Relaxed structures: In4AlAs2Sb3

In In4AlAs2Sb3, every As atom was replaced by N or P. Each began in the structure of In4AlAs2Sb3, and the atoms and the lattice relaxed within its symmetry.

In4AlAs2Sb3 (Imm2), relaxed in PBEsol (VASP):
{"group": "Imm2", "cell": {"a": 4.44, "b": 4.462, "c": 31.112}, "sites": [["Al", "2a", 0, 0, 0.8085], ["As", "2b", 0, 0.5, 0.3486], ["As", "2b", 0, 0.5, 0.9432], ["In", "2a", 0, 0, 0.2066], ["In", "2a", 0, 0, 0.396], ["In", "2a", 0, 0, 0.5984], ["In", "2a", 0, 0, 0.9902], ["Sb", "2b", 0, 0.5, 0.1527], ["Sb", "2b", 0, 0.5, 0.5446], ["Sb", "2b", 0, 0.5, 0.7612]]}

In4AlAs2Sb3 (Imm2), relaxed in SOGGA (VASP):
{"group": "Imm2", "cell": {"a": 4.426, "b": 4.449, "c": 30.976}, "sites": [["Al", "2a", 0, 0, 0.8087], ["As", "2b", 0, 0.5, 0.3487], ["As", "2b", 0, 0.5, 0.9431], ["In", "2a", 0, 0, 0.2067], ["In", "2a", 0, 0, 0.3959], ["In", "2a", 0, 0, 0.5983], ["In", "2a", 0, 0, 0.99], ["Sb", "2b", 0, 0.5, 0.1528], ["Sb", "2b", 0, 0.5, 0.5445], ["Sb", "2b", 0, 0.5, 0.7613]]}

In4AlN2Sb3 (Imm2), unstable to distortion according to a learned potential, relaxed in PBEsol (VASP):
{"group": "Imm2", "cell": {"a": 3.582, "b": 4.343, "c": 31.057}, "sites": [["Al", "2a", 0, 0, 0.8361], ["In", "2a", 0, 0, 0.2151], ["In", "2a", 0, 0, 0.391], ["In", "2a", 0, 0, 0.5861], ["In", "2a", 0, 0, 0.9565], ["N", "2b", 0, 0.5, 0.3605], ["N", "2b", 0, 0.5, 0.9299], ["Sb", "2b", 0, 0.5, 0.159], ["Sb", "2b", 0, 0.5, 0.5307], ["Sb", "2b", 0, 0.5, 0.7852]]}

In4AlP2Sb3 (Imm2), relaxed in PBEsol (VASP):
{"group": "Imm2", "cell": {"a": 4.37, "b": 4.402, "c": 30.695}, "sites": [["Al", "2b", 0, 0.5, 0.8128], ["In", "2b", 0, 0.5, 0.2082], ["In", "2b", 0, 0.5, 0.3958], ["In", "2b", 0, 0.5, 0.5969], ["In", "2b", 0, 0.5, 0.9858], ["P", "2a", 0, 0, 0.3507], ["P", "2a", 0, 0, 0.9409], ["Sb", "2a", 0, 0, 0.1529], ["Sb", "2a", 0, 0, 0.5418], ["Sb", "2a", 0, 0, 0.7642]]}

In4AlP2Sb3 (Imm2), relaxed in SOGGA (VASP):
{"group": "Imm2", "cell": {"a": 4.361, "b": 4.387, "c": 30.517}, "sites": [["Al", "2b", 0, 0.5, 0.8131], ["In", "2b", 0, 0.5, 0.2083], ["In", "2b", 0, 0.5, 0.3957], ["In", "2b", 0, 0.5, 0.5969], ["In", "2b", 0, 0.5, 0.9856], ["P", "2a", 0, 0, 0.3507], ["P", "2a", 0, 0, 0.9408], ["Sb", "2a", 0, 0, 0.1529], ["Sb", "2a", 0, 0, 0.5416], ["Sb", "2a", 0, 0, 0.7644]]}

In4AlP2Sb3 (Imm2), held on the lattice of In4AlAs2Sb3, relaxed in r2SCAN (VASP):
{"group": "Imm2", "cell": {"a": 4.452, "b": 4.471, "c": 31.316}, "sites": [["Al", "2b", 0, 0.5, 0.8124], ["In", "2b", 0, 0.5, 0.2081], ["In", "2b", 0, 0.5, 0.3959], ["In", "2b", 0, 0.5, 0.5971], ["In", "2b", 0, 0.5, 0.9863], ["P", "2a", 0, 0, 0.3505], ["P", "2a", 0, 0, 0.941], ["Sb", "2a", 0, 0, 0.1528], ["Sb", "2a", 0, 0, 0.5419], ["Sb", "2a", 0, 0, 0.764]]}

In4AlP2Sb3 (Imm2), held on the lattice of In4AlAs2Sb3, relaxed in PBEsol (VASP):
{"group": "Imm2", "cell": {"a": 4.44, "b": 4.462, "c": 31.113}, "sites": [["Al", "2b", 0, 0.5, 0.8126], ["In", "2b", 0, 0.5, 0.2081], ["In", "2b", 0, 0.5, 0.3959], ["In", "2b", 0, 0.5, 0.597], ["In", "2b", 0, 0.5, 0.9861], ["P", "2a", 0, 0, 0.3507], ["P", "2a", 0, 0, 0.941], ["Sb", "2a", 0, 0, 0.1528], ["Sb", "2a", 0, 0, 0.5418], ["Sb", "2a", 0, 0, 0.7639]]}
